Relaxed structures: BaZrO3

Films of BaZrO3 with (11-20) faces were cut to different thicknesses. Each has the bulk's composition, and bare surfaces. Indices refer to the conventional cell of the ordered crystal (R-3c). On the cubic axes of the simpler crystal in which Zr and Ba aren't told apart, (11-20) is of the type {110}. The in-plane lattice was held at the bulk's, and all atoms relaxed.

The (11-20) surface of BaZrO3 (R-3c), 5.9 Å film, relaxed in HSE06:
20
Lattice="5.9275 0.0057 0 -0.0097 8.3834 0 0 0 18.7558" pbc="T T F"
O 4.384 0.004 6.973
O 1.538 4.193 6.973
Ba -0.002 2.096 7.405
Ba -0.007 6.288 7.405
Zr 3.125 0.003 8.41
Zr 2.798 4.194 8.41
O 1.052 0.001 8.513
O 2.961 2.099 8.528
O 4.871 4.196 8.513
O 2.957 6.29 8.528
O 4.016 0.004 10.243
O -0.002 2.096 10.228
O 1.907 4.194 10.243
O -0.007 6.288 10.228
Zr 0.161 0 10.346
Zr 5.762 4.197 10.346
Ba 2.961 2.099 11.351
Ba 2.957 6.29 11.351
O 1.42 0.001 11.783
O 4.502 4.196 11.783

The (11-20) surface of BaZrO3 (R-3c), 5.9 Å film, relaxed in PBEsol:
20
Lattice="5.903 0 0 -0.0178 8.3543 0 0 0 18.7558" pbc="T T F"
O 4.368 -0.001 6.994
O 1.527 4.178 6.994
Ba -0.004 2.089 7.409
Ba -0.013 6.266 7.407
Zr 3.113 0 8.443
Zr 2.781 4.177 8.443
O 1.048 0 8.47
O 4.847 4.177 8.47
O 2.947 2.089 8.595
O 2.938 6.266 8.596
O -0.004 2.089 10.161
O -0.013 6.266 10.16
Zr 0.162 0 10.313
O 3.999 0 10.286
O 1.895 4.177 10.286
Zr 5.733 4.177 10.313
Ba 2.947 2.089 11.347
Ba 2.938 6.266 11.348
O 1.416 -0.001 11.761
O 4.478 4.178 11.761

The (11-20) surface of BaZrO3 (R-3c), 5.9 Å film, relaxed in r2SCAN:
20
Lattice="5.9459 0.0057 0 -0.0098 8.4094 0 0 0 18.7558" pbc="T T F"
O 4.393 0.004 6.967
O 1.548 4.206 6.967
Ba -0.002 2.102 7.394
Ba -0.007 6.307 7.393
Zr 3.133 0.003 8.416
Zr 2.808 4.207 8.416
O 1.054 0.001 8.498
O 2.971 2.105 8.544
O 4.887 4.21 8.498
O 2.966 6.31 8.543
O -0.002 2.102 10.212
O -0.007 6.307 10.212
Zr 0.16 0 10.34
O 4.027 0.004 10.258
O 1.914 4.207 10.258
Zr 5.781 4.21 10.34
Ba 2.971 2.105 11.362
Ba 2.966 6.31 11.363
O 1.42 0.001 11.788
O 4.521 4.209 11.788

The (11-20) surface of BaZrO3 (R-3c), 8.9 Å film, relaxed in HSE06:
30
Lattice="5.9275 0.0057 0 -0.0097 8.3834 0 0 0 21.7117" pbc="T T F"
O 4.691 0.004 6.853
O 1.232 4.193 6.853
Ba -0.002 2.096 7.799
Ba -0.007 6.288 7.799
O 2.961 2.099 7.95
Zr 3.167 0.003 8.002
Zr 2.756 4.194 8.002
O 2.957 6.29 7.951
O 1.212 0.001 9.104
O 4.711 4.196 9.104
O 4.196 0.004 9.685
O 1.726 4.193 9.685
Zr 0 0 10.856
O -0.002 2.096 10.856
Ba 2.961 2.099 10.856
Zr -0.005 4.192 10.856
O -0.007 6.288 10.855
Ba 2.957 6.29 10.856
O 1.731 0.001 12.027
O 4.192 4.196 12.027
O 4.716 0.004 12.608
O 1.207 4.193 12.608
Zr 2.761 0.003 13.71
Zr 3.162 4.195 13.71
O 2.961 2.099 13.761
O 2.957 6.29 13.762
Ba -0.002 2.096 13.913
Ba -0.007 6.288 13.913
O 1.237 0.001 14.858
O 4.686 4.196 14.858

The (11-20) surface of BaZrO3 (R-3c), 8.9 Å film, relaxed in PBEsol:
30
Lattice="5.903 0 0 -0.0178 8.3543 0 0 0 21.7117" pbc="T T F"
O 4.707 -0.001 6.878
O 1.187 4.178 6.878
Ba -0.004 2.089 7.844
Ba -0.013 6.266 7.843
Zr 3.153 0 8
O 2.947 2.089 7.955
Zr 2.741 4.177 8
O 2.938 6.266 7.96
O 1.202 0.001 9.106
O 4.692 4.176 9.106
O 4.166 0.002 9.696
O 1.728 4.175 9.696
Zr 0 0 10.856
O -0.004 2.089 10.858
Ba 2.947 2.089 10.855
Zr -0.009 4.177 10.856
O -0.013 6.266 10.854
Ba 2.938 6.266 10.857
O 4.157 4.179 12.016
O 1.72 8.352 12.016
O 1.193 4.178 12.605
O 4.683 8.353 12.605
Zr 2.75 0 13.712
Zr 3.144 4.177 13.712
O 2.947 2.089 13.752
O 2.938 6.266 13.757
Ba -0.004 2.089 13.869
Ba -0.013 6.266 13.868
O 1.196 0.001 14.834
O 4.698 4.177 14.834

The (11-20) surface of BaZrO3 (R-3c), 8.9 Å film, relaxed in r2SCAN:
30
Lattice="5.9459 0.0057 0 -0.0098 8.4094 0 0 0 21.7117" pbc="T T F"
O 4.717 0.005 6.841
O 1.224 4.206 6.841
Ba -0.002 2.102 7.806
Ba -0.007 6.307 7.805
O 2.971 2.105 7.939
O 2.966 6.31 7.939
Zr 3.178 0.003 7.985
Zr 2.763 4.207 7.985
O 1.222 0.001 9.106
O 4.719 4.209 9.106
O 4.213 0.004 9.674
O 1.728 4.206 9.674
Zr 0 0 10.856
O -0.002 2.102 10.856
Ba 2.971 2.105 10.856
Zr -0.005 4.205 10.856
O -0.007 6.307 10.856
Ba 2.966 6.31 10.856
O 1.733 0.002 12.037
O 4.208 4.209 12.037
O 4.724 0.005 12.605
O 1.217 4.206 12.605
Zr 2.768 0.003 13.727
Zr 3.173 4.208 13.727
O 2.971 2.105 13.772
O 2.966 6.31 13.773
Ba -0.002 2.102 13.906
Ba -0.007 6.307 13.906
O 1.229 0.001 14.87
O 4.712 4.209 14.87

The (11-20) surface of BaZrO3 (R-3c), 11.8 Å film, relaxed in HSE06:
40
Lattice="5.9275 0.0057 0 -0.0097 8.3834 0 0 0 24.6676" pbc="T T F"
O 4.704 0.004 6.85
O 1.218 4.193 6.85
Ba -0.002 2.096 7.778
Ba -0.007 6.288 7.778
Zr 3.188 0.003 8.015
O 2.961 2.099 7.953
Zr 2.734 4.194 8.015
O 2.957 6.29 7.954
O 1.225 0.001 9.101
O 4.697 4.196 9.101
O 4.212 0.004 9.686
O 1.711 4.193 9.686
Zr 0.074 0 10.822
O -0.002 2.096 10.848
Zr 5.849 4.197 10.822
O -0.007 6.288 10.847
Ba 2.961 2.099 10.919
Ba 2.957 6.29 10.919
O 1.662 0.001 12.146
O 4.261 4.196 12.146
O 4.626 0.004 12.521
O 1.297 4.193 12.521
Ba -0.002 2.096 13.749
Ba -0.007 6.288 13.749
Zr 3.038 0.003 13.846
O 2.961 2.099 13.819
Zr 2.885 4.194 13.846
O 2.957 6.29 13.821
O 1.248 0.002 14.982
O 4.674 4.196 14.982
O 4.189 0.004 15.566
O 1.733 4.193 15.566
Zr 0.225 0 16.653
O -0.002 2.096 16.715
Zr 5.698 4.197 16.653
O -0.007 6.288 16.714
Ba 2.961 2.099 16.889
Ba 2.957 6.29 16.89
O 1.74 0.002 17.818
O 4.182 4.196 17.818

The (11-20) surface of BaZrO3 (R-3c), 11.8 Å film, relaxed in PBEsol:
40
Lattice="5.903 0 0 -0.0178 8.3543 0 0 0 24.6676" pbc="T T F"
O 4.716 -0.001 6.88
O 1.178 4.178 6.88
Ba -0.004 2.089 7.828
Ba -0.013 6.266 7.827
Zr 3.174 0 8.024
O 2.947 2.089 7.973
Zr 2.72 4.177 8.024
O 2.938 6.266 7.978
O 1.211 0.001 9.1
O 4.683 4.176 9.1
O 4.178 0.002 9.711
O 1.716 4.175 9.711
Zr 0.077 0 10.829
Zr 5.817 4.177 10.829
O -0.013 6.266 10.847
O -0.004 2.089 10.852
Ba 2.947 2.089 10.919
Ba 2.938 6.266 10.92
O 4.22 4.179 12.139
O 1.656 8.352 12.139
O 1.269 4.179 12.529
O 4.608 8.352 12.529
Ba -0.004 2.089 13.749
Ba -0.013 6.266 13.747
Zr 3.029 0 13.839
O 2.947 2.089 13.815
Zr 2.865 4.177 13.839
O 2.938 6.266 13.82
O 1.227 0.002 14.956
O 4.668 4.175 14.956
O 4.163 0.001 15.567
O 1.731 4.176 15.567
Zr 0.222 0 16.643
Zr 5.672 4.177 16.643
O -0.004 2.089 16.695
O -0.013 6.266 16.69
Ba 2.947 2.089 16.839
Ba 2.938 6.266 16.84
O 1.764 -0.001 17.787
O 4.13 4.178 17.787

The (11-20) surface of BaZrO3 (R-3c), 11.8 Å film, relaxed in r2SCAN:
40
Lattice="5.9459 0.0057 0 -0.0098 8.4094 0 0 0 24.6676" pbc="T T F"
O 4.73 0.005 6.833
O 1.211 4.206 6.833
Ba -0.002 2.102 7.783
Ba -0.007 6.307 7.783
O 2.971 2.105 7.941
O 2.966 6.31 7.941
Zr 3.199 0.003 7.994
Zr 2.742 4.207 7.994
O 1.236 0.001 9.098
O 4.705 4.209 9.098
O 4.228 0.004 9.672
O 1.713 4.206 9.672
Zr 0.075 0 10.819
O -0.002 2.102 10.841
Zr 5.866 4.21 10.819
O -0.007 6.307 10.841
Ba 2.971 2.105 10.909
Ba 2.966 6.31 10.909
O 1.664 0.002 12.152
O 4.277 4.209 12.152
O 4.637 0.004 12.516
O 1.304 4.206 12.516
Zr 3.048 0.003 13.848
Ba -0.002 2.102 13.759
O 2.971 2.105 13.827
Zr 2.893 4.207 13.848
Ba -0.007 6.307 13.759
O 2.966 6.31 13.826
O 1.255 0.001 14.996
O 4.686 4.209 14.996
O 4.209 0.004 15.569
O 1.732 4.206 15.569
Zr 0.227 0 16.674
O -0.002 2.102 16.727
Zr 5.714 4.21 16.674
O -0.007 6.307 16.726
Ba 2.971 2.105 16.885
Ba 2.966 6.31 16.885
O 1.757 0.002 17.834
O 4.184 4.209 17.834
